Computed properties of Ti4ZnGaN2 (P-3m1)

Ti4ZnGaN2 was modelled from Ti2ZnN (P63/mmc) by making a 2 + 2 superlattice of Zn and Ga (0001) planes.

Method
VASP relaxed the cell in r2SCAN, with PBE PAW potentials (N, Ti_sv, Zn, Ga_d), a 520 eV cutoff, Gaussian smearing of 0.1 eV. A copy was also relaxed with PBEsol (VASP), the machine-learned potential PET-OMAD-S and SOGGA (VASP).

Computing times, on virtual CPUs of a shared Intel Xeon server
Method | k-points | One run
r2SCAN (VASP) | 11×11×1 | 4 min on 16 CPUs
PBEsol (VASP) | 11×11×1 | 5.9 min on 2 CPUs
SOGGA (VASP) | 11×11×1 | 6.3 min on 2 CPUs
PET-OMAD-S | n/a | under 1 s on 1 CPU
One run is the wall time to compute the 16-atom cell from scratch, at fixed geometry with those k-points, plus any analysis of its bands, orbitals and charges, which differs between methods.

SOGGA is a GGA for solids, which keeps the gradient expansion to second order. The density of states is a broadened average over interpolated bands, and can be 20% or more from the value at the Fermi level itself.

Structure
The crystal is trigonal (P-3m1). Its primitive cell in extended XYZ format, in Å:
16
Lattice="3.0068 0 0 -1.5034 2.604 0 0 0 26.5414" pbc="T T T"
N 0 0 0.006
N 0 0 13.265
N 0 0 6.635
N 0 0 19.906
Ti 0 1.736 7.792
Ti 0 1.736 21.038
Ti 1.503 0.868 5.479
Ti 1.503 0.868 18.774
Ti 1.503 0.868 1.164
Ti 1.503 0.868 14.388
Ti 0 1.736 12.107
Ti 0 1.736 25.424
Ga 0 1.736 3.322
Ga 1.503 0.868 9.949
Zn 0 1.736 16.58
Zn 1.503 0.868 23.232

Stability
At 0 K, PET-OMAD-S finds no imaginary vibration in a supercell of 64 atoms.

Properties
Property | r2SCAN | PBEsol | PET-OMAD-S | SOGGA
Formation energy (eV/atom) | −1.252 | −1.258 | −1.267 | −1.264
Volume per atom (Å³) | 12.99 | 12.72 | 12.65 | 12.64
Bulk modulus (GPa) | n/a | n/a | 143 | n/a
Density of states within 0.4 eV of E_F (states/eV per atom) | 0.44 | 0.47 | n/a | 0.46

It has no band gap in r2SCAN, and the states at the Fermi level are mainly Ti d.